Relaxed structures: KNaTl2Cl8

A uniaxial stress strained KNaTl2Cl8 along [100]. Positive strain is tensile. The atoms and the rest of the lattice relaxed, so that the only stress is the imposed one.

KNaTl2Cl8 (I-4), relaxed in r2SCAN (VASP):
{"group": "I-4", "cell": {"a": 6.768, "c": 14.972}, "sites": [["Cl", "8g", 0.1703, 0.252, 0.5903], ["Cl", "8g", 0.1828, 0.7576, 0.1674], ["K", "2a", 0, 0, 0], ["Na", "2d", 0, 0.5, 0.75], ["Tl", "2b", 0, 0, 0.5], ["Tl", "2c", 0, 0.5, 0.25]]}

KNaTl2Cl8 (I-4), -1% uniaxial strain along [100], relaxed in r2SCAN (VASP):
{"group": "C2", "cell": {"a": 9.527, "b": 15.02, "c": 6.7, "beta": 134.51}, "sites": [["Cl", "4c", 0.1696, 0.4094, 0.9159], ["Cl", "4c", 0.1822, 0.8324, 0.423], ["Cl", "4c", 0.2419, 0.1679, 0.0583], ["Cl", "4c", 0.2498, 0.0901, 0.5779], ["K", "2a", 0, 0, 0], ["Na", "2b", 0, 0.2511, 0.5], ["Tl", "2a", 0, 0.5, 0], ["Tl", "2b", 0, 0.7491, 0.5]]}

KNaTl2Cl8 (I-4), -1% uniaxial strain along [100], relaxed in PBEsol (VASP):
{"group": "C2", "cell": {"a": 9.471, "b": 14.955, "c": 6.661, "beta": 134.5}, "sites": [["Cl", "4c", 0.1708, 0.4084, 0.9177], ["Cl", "4c", 0.1832, 0.8336, 0.4253], ["Cl", "4c", 0.2432, 0.1666, 0.0587], ["Cl", "4c", 0.2493, 0.5911, 0.4223], ["K", "2a", 0, 0, 0], ["Na", "2b", 0, 0.2513, 0.5], ["Tl", "2a", 0, 0.4999, 0], ["Tl", "2b", 0, 0.7492, 0.5]]}

KNaTl2Cl8 (I-4), -2% uniaxial strain along [100], relaxed in r2SCAN (VASP):
{"group": "C2", "cell": {"a": 9.492, "b": 15.071, "c": 6.632, "beta": 134.03}, "sites": [["Cl", "4c", 0.1691, 0.4091, 0.9133], ["Cl", "4c", 0.1814, 0.8323, 0.4213], ["Cl", "4c", 0.2411, 0.1682, 0.0565], ["Cl", "4c", 0.2477, 0.5899, 0.4218], ["K", "2a", 0, 0.9999, 0], ["Na", "2b", 0, 0.2532, 0.5], ["Tl", "2a", 0, 0.4998, 0], ["Tl", "2b", 0, 0.748, 0.5]]}

KNaTl2Cl8 (I-4), -2% uniaxial strain along [100], relaxed in PBEsol (VASP):
{"group": "C2", "cell": {"a": 9.431, "b": 15.011, "c": 6.593, "beta": 134.0}, "sites": [["Cl", "4c", 0.1702, 0.4082, 0.4151], ["Cl", "4c", 0.1824, 0.8334, 0.9232], ["Cl", "4c", 0.2425, 0.1671, 0.557], ["Cl", "4c", 0.2468, 0.5908, 0.922], ["K", "2b", 0, 0, 0.5], ["Na", "2a", 0, 0.253, 0], ["Tl", "2a", 0, 0.7481, 0], ["Tl", "2b", 0, 0.4998, 0.5]]}

KNaTl2Cl8 (I-4), -3% uniaxial strain along [100], relaxed in r2SCAN (VASP):
{"group": "C2", "cell": {"a": 9.456, "b": 15.135, "c": 6.565, "beta": 133.56}, "sites": [["Cl", "4c", 0.1688, 0.409, 0.9115], ["Cl", "4c", 0.181, 0.8321, 0.4195], ["Cl", "4c", 0.2405, 0.1688, 0.0549], ["Cl", "4c", 0.2453, 0.5896, 0.4216], ["K", "2a", 0, 0, 0], ["Na", "2b", 0, 0.2542, 0.5], ["Tl", "2a", 0, 0.4996, 0], ["Tl", "2b", 0, 0.7472, 0.5]]}

KNaTl2Cl8 (I-4), -3% uniaxial strain along [100], relaxed in PBEsol (VASP):
{"group": "C2", "cell": {"a": 9.396, "b": 15.072, "c": 6.526, "beta": 133.5}, "sites": [["Cl", "4c", 0.1699, 0.4081, 0.9131], ["Cl", "4c", 0.1816, 0.8332, 0.421], ["Cl", "4c", 0.2417, 0.1677, 0.0553], ["Cl", "4c", 0.2442, 0.5905, 0.4216], ["K", "2a", 0, 0.9999, 0], ["Na", "2b", 0, 0.2545, 0.5], ["Tl", "2a", 0, 0.4995, 0], ["Tl", "2b", 0, 0.7471, 0.5]]}

KNaTl2Cl8 (I-4), -3% uniaxial strain along [100], other dimensions held, relaxed in r2SCAN (VASP):
{"group": "C2", "cell": {"a": 9.429, "b": 14.973, "c": 6.565, "beta": 134.13}, "sites": [["Cl", "4c", 0.1707, 0.4083, 0.9138], ["Cl", "4c", 0.1829, 0.8329, 0.4217], ["Cl", "4c", 0.2386, 0.1677, 0.0523], ["Cl", "4c", 0.2478, 0.5911, 0.4239], ["K", "2a", 0, 0.9998, 0], ["Na", "2b", 0, 0.253, 0.5], ["Tl", "2a", 0, 0.4992, 0], ["Tl", "2b", 0, 0.748, 0.5]]}

KNaTl2Cl8 (I-4), -3% uniaxial strain along [100], other dimensions held, relaxed in PBEsol (VASP):
{"group": "C2", "cell": {"a": 9.373, "b": 14.905, "c": 6.526, "beta": 134.13}, "sites": [["Cl", "4c", 0.172, 0.4073, 0.916], ["Cl", "4c", 0.1839, 0.8341, 0.4232], ["Cl", "4c", 0.2401, 0.1666, 0.0531], ["Cl", "4c", 0.247, 0.5921, 0.4241], ["K", "2a", 0, 0, 0], ["Na", "2b", 0, 0.2523, 0.5], ["Tl", "2a", 0, 0.4992, 0], ["Tl", "2b", 0, 0.7484, 0.5]]}
